Relaxed structures: Mo6IrAl

In Mo6IrAl, every Ir atom was replaced by Cu, Ru or Rh. Each began in the structure of Mo6IrAl, and the atoms and the lattice relaxed within its symmetry.

Mo6IrAl (Pm-3), relaxed in r2SCAN (our DFT code):
{"group": "Pm-3", "cell": {"a": 4.959}, "sites": [["Al", "1a", 0, 0, 0], ["Ir", "1b", 0.5, 0.5, 0.5], ["Mo", "6f", 0, 0.5, 0.2471]]}

Mo6IrAl (Pm-3), relaxed in PBEsol (our DFT code):
{"group": "Pm-3", "cell": {"a": 4.933}, "sites": [["Al", "1a", 0, 0, 0], ["Ir", "1b", 0.5, 0.5, 0.5], ["Mo", "6f", 0, 0.5, 0.2477]]}

Mo6IrAl (Pm-3), relaxed in LDA (Quantum ESPRESSO):
{"group": "Pm-3", "cell": {"a": 4.902}, "sites": [["Al", "1a", 0, 0, 0], ["Ir", "1b", 0.5, 0.5, 0.5], ["Mo", "6f", 0, 0.5, 0.2474]]}

Mo6IrAl (Pm-3), relaxed in OFR2 (VASP):
{"group": "Pm-3", "cell": {"a": 4.943}, "sites": [["Al", "1a", 0, 0, 0], ["Ir", "1b", 0.5, 0.5, 0.5], ["Mo", "6f", 0, 0.5, 0.2475]]}

Mo6IrAl (Pm-3), relaxed in r2SCAN+SOC (our DFT code):
{"group": "Pm-3", "cell": {"a": 4.96}, "sites": [["Al", "1a", 0, 0, 0], ["Ir", "1b", 0.5, 0.5, 0.5], ["Mo", "6f", 0, 0.5, 0.2474]]}

Mo6IrAl (Pm-3), relaxed in HSE06 (our DFT code):
{"group": "Pm-3", "cell": {"a": 4.932}, "sites": [["Al", "1a", 0, 0, 0], ["Ir", "1b", 0.5, 0.5, 0.5], ["Mo", "6f", 0, 0.5, 0.2458]]}

Mo6IrAl (Pm-3), relaxed in HSE12s (our DFT code):
{"group": "Pm-3", "cell": {"a": 4.921}, "sites": [["Al", "1a", 0, 0, 0], ["Ir", "1b", 0.5, 0.5, 0.5], ["Mo", "6f", 0, 0.5, 0.2459]]}

Mo6IrAl (Pm-3), relaxed in vdW-DF-cx (SIESTA):
{"group": "Pm-3", "cell": {"a": 4.953}, "sites": [["Al", "1a", 0, 0, 0], ["Ir", "1b", 0.5, 0.5, 0.5], ["Mo", "6f", 0, 0.5, 0.2479]]}

Mo6CuAl (Pm-3), relaxed in r2SCAN (our DFT code):
{"group": "Pm-3", "cell": {"a": 4.92}, "sites": [["Al", "1a", 0, 0, 0], ["Cu", "1b", 0.5, 0.5, 0.5], ["Mo", "6f", 0, 0.5, 0.2479]]}

Mo6CuAl (Pm-3), relaxed in PBEsol (our DFT code):
{"group": "Pm-3", "cell": {"a": 4.893}, "sites": [["Al", "1a", 0, 0, 0], ["Cu", "1b", 0.5, 0.5, 0.5], ["Mo", "6f", 0, 0.5, 0.2485]]}

Mo6CuAl (Pm-3), relaxed in LDA (Quantum ESPRESSO):
{"group": "Pm-3", "cell": {"a": 4.858}, "sites": [["Al", "1a", 0, 0, 0], ["Cu", "1b", 0.5, 0.5, 0.5], ["Mo", "6f", 0, 0.5, 0.249]]}

Mo6CuAl (Pm-3), relaxed in r2SCAN+SOC (our DFT code):
{"group": "Pm-3", "cell": {"a": 4.92}, "sites": [["Al", "1a", 0, 0, 0], ["Cu", "1b", 0.5, 0.5, 0.5], ["Mo", "6f", 0, 0.5, 0.248]]}

Mo6CuAl (Pm-3), relaxed in HSE06 (our DFT code):
{"group": "Pm-3", "cell": {"a": 4.9}, "sites": [["Al", "1a", 0, 0, 0], ["Cu", "1b", 0.5, 0.5, 0.5], ["Mo", "6f", 0, 0.5, 0.2464]]}

Mo6CuAl (Pm-3), relaxed in HSE12s (our DFT code):
{"group": "Pm-3", "cell": {"a": 4.892}, "sites": [["Al", "1a", 0, 0, 0], ["Cu", "1b", 0.5, 0.5, 0.5], ["Mo", "6f", 0, 0.5, 0.2459]]}

Mo6CuAl (Pm-3), relaxed in vdW-DF-cx (SIESTA):
{"group": "Pm-3", "cell": {"a": 4.913}, "sites": [["Al", "1a", 0, 0, 0], ["Cu", "1b", 0.5, 0.5, 0.5], ["Mo", "6f", 0, 0.5, 0.2491]]}

Mo6RuAl (Pm-3), relaxed in PBEsol (our DFT code):
{"group": "Pm-3", "cell": {"a": 4.929}, "sites": [["Al", "1a", 0, 0, 0], ["Mo", "6f", 0, 0.5, 0.2487], ["Ru", "1b", 0.5, 0.5, 0.5]]}

Mo6RuAl (Pm-3), relaxed in LDA (Quantum ESPRESSO):
{"group": "Pm-3", "cell": {"a": 4.896}, "sites": [["Al", "1a", 0, 0, 0], ["Mo", "6f", 0, 0.5, 0.2487], ["Ru", "1b", 0.5, 0.5, 0.5]]}

Mo6RuAl (Pm-3), relaxed in OFR2 (VASP):
{"group": "Pm-3", "cell": {"a": 4.939}, "sites": [["Al", "1a", 0, 0, 0], ["Mo", "6f", 0, 0.5, 0.2486], ["Ru", "1b", 0.5, 0.5, 0.5]]}

Mo6RuAl (Pm-3), relaxed in r2SCAN+SOC (our DFT code):
{"group": "Pm-3", "cell": {"a": 4.957}, "sites": [["Al", "1a", 0, 0, 0], ["Mo", "6f", 0, 0.5, 0.2485], ["Ru", "1b", 0.5, 0.5, 0.5]]}

Mo6RuAl (Pm-3), relaxed in HSE06 (our DFT code):
{"group": "Pm-3", "cell": {"a": 4.929}, "sites": [["Al", "1a", 0, 0, 0], ["Mo", "6f", 0, 0.5, 0.2468], ["Ru", "1b", 0.5, 0.5, 0.5]]}

Mo6RuAl (Pm-3), relaxed in HSE12s (our DFT code):
{"group": "Pm-3", "cell": {"a": 4.918}, "sites": [["Al", "1a", 0, 0, 0], ["Mo", "6f", 0, 0.5, 0.2474], ["Ru", "1b", 0.5, 0.5, 0.5]]}

Mo6RuAl (Pm-3), relaxed in vdW-DF-cx (SIESTA):
{"group": "Pm-3", "cell": {"a": 4.949}, "sites": [["Al", "1a", 0, 0, 0], ["Mo", "6f", 0, 0.5, 0.2489], ["Ru", "1b", 0.5, 0.5, 0.5]]}

Mo6RhAl (Pm-3), relaxed in r2SCAN (our DFT code):
{"group": "Pm-3", "cell": {"a": 4.952}, "sites": [["Al", "1a", 0, 0, 0], ["Mo", "6f", 0, 0.5, 0.2475], ["Rh", "1b", 0.5, 0.5, 0.5]]}

Mo6RhAl (Pm-3), relaxed in PBEsol (our DFT code):
{"group": "Pm-3", "cell": {"a": 4.925}, "sites": [["Al", "1a", 0, 0, 0], ["Mo", "6f", 0, 0.5, 0.248], ["Rh", "1b", 0.5, 0.5, 0.5]]}

Mo6RhAl (Pm-3), relaxed in LDA (Quantum ESPRESSO):
{"group": "Pm-3", "cell": {"a": 4.893}, "sites": [["Al", "1a", 0, 0, 0], ["Mo", "6f", 0, 0.5, 0.2478], ["Rh", "1b", 0.5, 0.5, 0.5]]}

Mo6RhAl (Pm-3), relaxed in r2SCAN+SOC (our DFT code):
{"group": "Pm-3", "cell": {"a": 4.953}, "sites": [["Al", "1a", 0, 0, 0], ["Mo", "6f", 0, 0.5, 0.2476], ["Rh", "1b", 0.5, 0.5, 0.5]]}

Mo6RhAl (Pm-3), relaxed in HSE06 (our DFT code):
{"group": "Pm-3", "cell": {"a": 4.923}, "sites": [["Al", "1a", 0, 0, 0], ["Mo", "6f", 0, 0.5, 0.2466], ["Rh", "1b", 0.5, 0.5, 0.5]]}

Mo6RhAl (Pm-3), relaxed in HSE12s (our DFT code):
{"group": "Pm-3", "cell": {"a": 4.912}, "sites": [["Al", "1a", 0, 0, 0], ["Mo", "6f", 0, 0.5, 0.2466], ["Rh", "1b", 0.5, 0.5, 0.5]]}

Mo6RhAl (Pm-3), relaxed in vdW-DF-cx (SIESTA):
{"group": "Pm-3", "cell": {"a": 4.946}, "sites": [["Al", "1a", 0, 0, 0], ["Mo", "6f", 0, 0.5, 0.2482], ["Rh", "1b", 0.5, 0.5, 0.5]]}
